BaVCoP2 (I-4m2)

BaVCoP2 was built from SrVCoP2 (I-4m2) by replacing Sr by Ba.

PBEsol: plane-wave DFT (VASP), gave the structure
MACE-MPA-0: machine-learned potential, relaxed for itself
MS-B86bl: meta-GGA DFT (VASP), at the PBEsol geometry

Computing times, on virtual CPUs of a shared Intel Xeon server
Method | k-points | One run
PBEsol (VASP) | 10×10×10 | not given
MS-B86bl (VASP) | 10×10×10 | not given
r2SCAN (GPAW) | 10×10×10 | 27 min on 8 CPUs
MACE-MPA-0 | n/a | under 1 s on 1 CPU
PBEsol+DMFT (w2dynamics) | 12×12×12 | not given
One run is the wall time to compute the 5-atom cell from scratch, at fixed geometry with those k-points, plus any analysis of its bands, orbitals and charges, which differs between methods. DMFT's k-points and times are for primitive cells, which can have fewer atoms, and one run covers its bands and all the iterations of its loop.

The formation energy's elemental references include orthorhombic P. The anisotropy is the energy with the spins across an axis, as a mean over such directions, less that with them along it. Here that axis is the crystal's main axis of symmetry. It is the spin-orbit part alone, with no dipolar or shape energy, for a perfectly ordered crystal at 0 K, from the magnetic force theorem on a finer k-mesh than the one listed (in the first method, 17×17×17). In tests on 17 metals, PBEsol gave the measured sign for 16, but came within a factor of two for only 10. MS-B86bl is a meta-GGA “made simple”, meant for molecules on metals. Bulk BaVCoP2 was computed with parallel spins. At its relaxed geometry under PBEsol, the lower of two antiparallel starts ends within 15 meV per magnetic atom, so the true order is left open.

Method | Formation energy (eV/atom) | Spin moment per atom (μB) | Volume per atom (Å³) | Magnetocrystalline anisotropy (positive for an easy axis), in meV/atom
PBEsol | −0.896 | 0.09 | 18.30 | −0.001
MACE-MPA-0 | −0.845 | n/a | 19.43 | n/a
MS-B86bl | n/a | 0.39 | n/a | n/a

It has no band gap in PBEsol, and the states at the Fermi level are mainly V d and Co d. The hybrid HSE06 in the program VASP has no result, as it failed a test of convergence. Dynamical mean-field theory (PBEsol+DMFT in w2dynamics; U = 7.3 eV and J = 0.88 eV on Co d; U = 4.9 eV and J = 0.64 eV on V d; a static U of 2 eV on P p) describes the paramagnet at 600 K. Such results depend on U and J, and some true Mott insulators stay metals. The paramagnet is a Fermi liquid. It has a mass enhancement of 1.6 and no large unscreened d moment.

At 0 K, MACE-MPA-0 finds no imaginary vibration in a supercell of 40 atoms.

The crystal is tetragonal (I-4m2). Its primitive cell in POSCAR format:
BaVCoP2
1.0
0 -3.8122 0
-3.8122 0 0
1.9061 -1.9061 -6.2952
P V Co Ba
2 1 1 1
Direct
0.3497 0.6503 0.3007
0.6503 0.3497 0.6993
0.25 0.25 0.5
0.75 0.75 0.5
0 0 0